Relaxed structures: La6Pd9Au3SiSb11

A second Si atom was put on Sb sites at different distances from the first, in Si-doped La2Pd3AuSb4. All runs used one cell of 30 atoms, in which the atoms and the lattice relaxed.

La6Pd9Au3SiSb11 (C222), relaxed in r2SCAN:
{"group": "C222", "cell": {"a": 6.638, "b": 19.937, "c": 10.439}, "sites": [["Au", "2b", 0, 0.5, 0], ["Au", "4g", 0, 0.1644, 0], ["La", "4k", 0.25, 0.25, 0.2461], ["La", "8l", 0.2454, 0.0821, 0.75], ["Pd", "2a", 0, 0, 0], ["Pd", "4g", 0, 0.3351, 0], ["Pd", "4k", 0.25, 0.25, 0.6201], ["Pd", "8l", 0.2281, 0.0761, 0.388], ["Sb", "2c", 0, 0.5, 0.5], ["Sb", "4h", 0, 0.167, 0.5], ["Sb", "4h", 0, 0.3372, 0.5], ["Sb", "4k", 0.25, 0.25, 0.8691], ["Sb", "8l", 0.2498, 0.0825, 0.138], ["Si", "2d", 0, 0, 0.5]]}

La6Pd9Au3SiSb11 (C222), relaxed in PBEsol:
{"group": "C222", "cell": {"a": 6.567, "b": 19.708, "c": 10.358}, "sites": [["Au", "2b", 0, 0.5, 0], ["Au", "4g", 0, 0.1643, 0], ["La", "4k", 0.25, 0.25, 0.2466], ["La", "8l", 0.2454, 0.0821, 0.7491], ["Pd", "2a", 0, 0, 0], ["Pd", "4g", 0, 0.3353, 0], ["Pd", "4k", 0.25, 0.25, 0.6216], ["Pd", "8l", 0.2298, 0.0767, 0.3867], ["Sb", "2c", 0, 0.5, 0.5], ["Sb", "4h", 0, 0.1671, 0.5], ["Sb", "4h", 0, 0.3367, 0.5], ["Sb", "4k", 0.25, 0.25, 0.8696], ["Sb", "8l", 0.25, 0.4175, 0.1378], ["Si", "2d", 0, 0, 0.5]]}

La6Pd9Au3Si2Sb10 (C222), close pair, relaxed in r2SCAN:
{"group": "C222", "cell": {"a": 6.612, "b": 19.632, "c": 10.442}, "sites": [["Au", "2b", 0, 0.5, 0], ["Au", "4g", 0, 0.1633, 0], ["La", "4k", 0.25, 0.25, 0.2497], ["La", "8l", 0.2496, 0.0822, 0.7472], ["Pd", "2a", 0, 0, 0], ["Pd", "4g", 0, 0.3359, 0], ["Pd", "4k", 0.25, 0.25, 0.6189], ["Pd", "8l", 0.2496, 0.0688, 0.3944], ["Sb", "4h", 0, 0.1615, 0.5], ["Sb", "4h", 0, 0.3388, 0.5], ["Sb", "4k", 0.25, 0.25, 0.8683], ["Sb", "8l", 0.2494, 0.4178, 0.1426], ["Si", "2c", 0, 0.5, 0.5], ["Si", "2d", 0, 0, 0.5]]}

La6Pd9Au3Si2Sb10 (C222), close pair, relaxed in PBEsol:
{"group": "C222", "cell": {"a": 6.535, "b": 19.446, "c": 10.347}, "sites": [["Au", "2b", 0, 0.5, 0], ["Au", "4g", 0, 0.1629, 0], ["La", "4k", 0.25, 0.25, 0.2493], ["La", "8l", 0.2496, 0.082, 0.746], ["Pd", "2a", 0, 0, 0], ["Pd", "4g", 0, 0.3363, 0], ["Pd", "4k", 0.25, 0.25, 0.6206], ["Pd", "8l", 0.2497, 0.07, 0.3934], ["Sb", "4h", 0, 0.1622, 0.5], ["Sb", "4h", 0, 0.338, 0.5], ["Sb", "4k", 0.25, 0.25, 0.8693], ["Sb", "8l", 0.2493, 0.418, 0.1427], ["Si", "2c", 0, 0.5, 0.5], ["Si", "2d", 0, 0, 0.5]]}

La6Pd9Au3Si2Sb10 (P1), middle pair, relaxed in r2SCAN:
30
Lattice="-4.6719 4.6825 0.0013 -4.6736 -9.3667 0.0046 -0.0055 -0.0024 10.3478" pbc="T T T"
Pd -9.123 -4.704 0.091
Pd -4.99 -4.681 0.132
Au -7.008 -6.778 0.179
Au -7.018 -2.626 0.167
Sb -2.467 -4.769 1.322
Sb -2.305 0.034 1.328
Si -7.077 -4.697 1.493
La -4.673 -2.334 2.502
La -4.676 2.386 2.545
La -4.675 -7.079 2.572
Pd -7.161 -4.691 3.843
Pd -6.986 -0.003 3.929
Pd -2.143 -0.015 3.969
Sb -6.995 -7.014 5.127
Si -9.315 -4.663 5.109
Sb -7.014 -2.374 5.146
Sb -4.729 -4.738 5.161
Sb -2.349 -2.345 5.18
Sb -4.608 0.054 5.188
Pd -4.652 2.584 6.296
Pd -4.678 -7.236 6.353
Pd -4.692 -2.352 6.439
La -7.034 -4.668 7.752
La -7.002 -0.001 7.803
La -2.303 -0.007 7.774
Sb -4.586 2.381 8.905
Sb -4.67 -7.021 8.992
Sb -4.677 -2.338 9.045
Au -2.242 -2.381 10.314
Pd -4.766 0.068 10.314

La6Pd9Au3Si2Sb10 (P1), middle pair, relaxed in PBEsol:
30
Lattice="-4.6254 4.6352 0.0017 -4.6228 -9.2679 0.0046 -0.0061 -0.0021 10.2494" pbc="T T T"
Pd -9.051 -4.66 0.086
Pd -4.925 -4.634 0.117
Au -6.943 -2.593 0.146
Au -6.937 -6.711 0.164
Sb -2.446 -4.723 1.291
Sb -2.283 0.045 1.314
Si -7.005 -4.646 1.48
La -4.627 -2.311 2.483
La -4.628 2.364 2.531
La -4.625 -7.001 2.554
Pd -7.076 -4.637 3.814
Pd -6.918 -0.003 3.87
Pd -2.136 -0.01 3.919
Sb -6.922 -6.938 5.082
Sb -4.671 -4.682 5.115
Si -9.221 -4.608 5.065
Sb -6.94 -2.341 5.102
Sb -2.327 -2.322 5.122
Sb -4.569 0.049 5.135
Pd -4.611 2.541 6.245
Pd -4.629 -7.141 6.31
Pd -4.64 -2.324 6.391
La -6.961 -4.619 7.677
La -6.93 0.001 7.732
La -2.277 -0.008 7.693
Sb -4.538 2.349 8.819
Sb -4.625 -6.951 8.915
Sb -4.619 -2.311 8.968
Au -2.208 -2.344 10.23
Pd -4.704 0.067 10.23

La6Pd9Au3Si2Sb10 (P2), far pair, relaxed in r2SCAN:
{"group": "P2", "cell": {"a": 6.608, "b": 10.378, "c": 10.43, "beta": 108.33}, "sites": [["Au", "1c", 0.5, 0.9969, 0], ["Au", "2e", 0.2042, 0.0153, 0.3506], ["La", "1b", 0, 0.2472, 0.5], ["La", "1d", 0.5, 0.75, 0.5], ["La", "2e", 0.1634, 0.751, 0.8369], ["La", "2e", 0.3272, 0.2442, 0.1638], ["Pd", "1a", 0, 0.9963, 0], ["Pd", "1b", 0, 0.621, 0.5], ["Pd", "1d", 0.5, 0.3655, 0.5], ["Pd", "2e", 0.1534, 0.3835, 0.8484], ["Pd", "2e", 0.3041, 0.6123, 0.1525], ["Pd", "2e", 0.3542, 0.0102, 0.6486], ["Sb", "1b", 0, 0.8732, 0.5], ["Sb", "1c", 0.5, 0.499, 0], ["Sb", "2e", 0.1633, 0.1301, 0.8244], ["Sb", "2e", 0.1679, 0.4965, 0.3343], ["Sb", "2e", 0.3329, 0.8646, 0.1706], ["Sb", "2e", 0.3383, 0.4979, 0.6737], ["Si", "1a", 0, 0.4983, 0], ["Si", "1d", 0.5, 0.1411, 0.5]]}

La6Pd9Au3Si2Sb10 (P2), far pair, relaxed in PBEsol:
{"group": "P2", "cell": {"a": 6.541, "b": 10.281, "c": 10.319, "beta": 108.33}, "sites": [["Au", "1c", 0.5, 0.9979, 0], ["Au", "2e", 0.2034, 0.0141, 0.3498], ["La", "1b", 0, 0.2474, 0.5], ["La", "1d", 0.5, 0.7504, 0.5], ["La", "2e", 0.1638, 0.7506, 0.8367], ["La", "2e", 0.3275, 0.2452, 0.1639], ["Pd", "1a", 0, 0.9972, 0], ["Pd", "1b", 0, 0.6226, 0.5], ["Pd", "1d", 0.5, 0.3663, 0.5], ["Pd", "2e", 0.1544, 0.3818, 0.8471], ["Pd", "2e", 0.306, 0.6134, 0.1534], ["Pd", "2e", 0.3536, 0.0095, 0.6505], ["Sb", "1b", 0, 0.8741, 0.5], ["Sb", "1c", 0.5, 0.4984, 0], ["Sb", "2e", 0.1628, 0.1293, 0.8238], ["Sb", "2e", 0.1675, 0.4967, 0.3343], ["Sb", "2e", 0.3328, 0.8647, 0.17], ["Sb", "2e", 0.3377, 0.4981, 0.6731], ["Si", "1a", 0, 0.4978, 0], ["Si", "1d", 0.5, 0.1412, 0.5]]}

La2Pd3AuSb4 (C222), relaxed in r2SCAN:
{"group": "C222", "cell": {"a": 6.679, "b": 20.142, "c": 10.458}, "sites": [["Au", "2b", 0, 0.5, 0], ["Au", "4g", 0, 0.1665, 0], ["La", "4k", 0.25, 0.25, 0.2449], ["La", "8l", 0.25, 0.4167, 0.7547], ["Pd", "2a", 0, 0, 0], ["Pd", "4g", 0, 0.3334, 0], ["Pd", "4k", 0.25, 0.25, 0.6198], ["Pd", "8l", 0.25, 0.0834, 0.3807], ["Sb", "2c", 0, 0.5, 0.5], ["Sb", "2d", 0, 0, 0.5], ["Sb", "4h", 0, 0.1668, 0.5], ["Sb", "4h", 0, 0.3332, 0.5], ["Sb", "4k", 0.25, 0.25, 0.8678], ["Sb", "8l", 0.25, 0.4167, 0.1326]]}

La2Pd3AuSb4 (C222), relaxed in PBEsol:
{"group": "C222", "cell": {"a": 6.594, "b": 19.849, "c": 10.429}, "sites": [["Au", "2b", 0, 0.5, 0], ["Au", "4g", 0, 0.1667, 0], ["La", "4k", 0.25, 0.25, 0.2459], ["La", "8l", 0.25, 0.0833, 0.7542], ["Pd", "2a", 0, 0, 0], ["Pd", "4g", 0, 0.3333, 0], ["Pd", "4k", 0.25, 0.25, 0.6214], ["Pd", "8l", 0.25, 0.4167, 0.3785], ["Sb", "2c", 0, 0.5, 0.5], ["Sb", "2d", 0, 0, 0.5], ["Sb", "4h", 0, 0.1666, 0.5], ["Sb", "4h", 0, 0.3334, 0.5], ["Sb", "4k", 0.25, 0.25, 0.8674], ["Sb", "8l", 0.25, 0.0833, 0.1325]]}
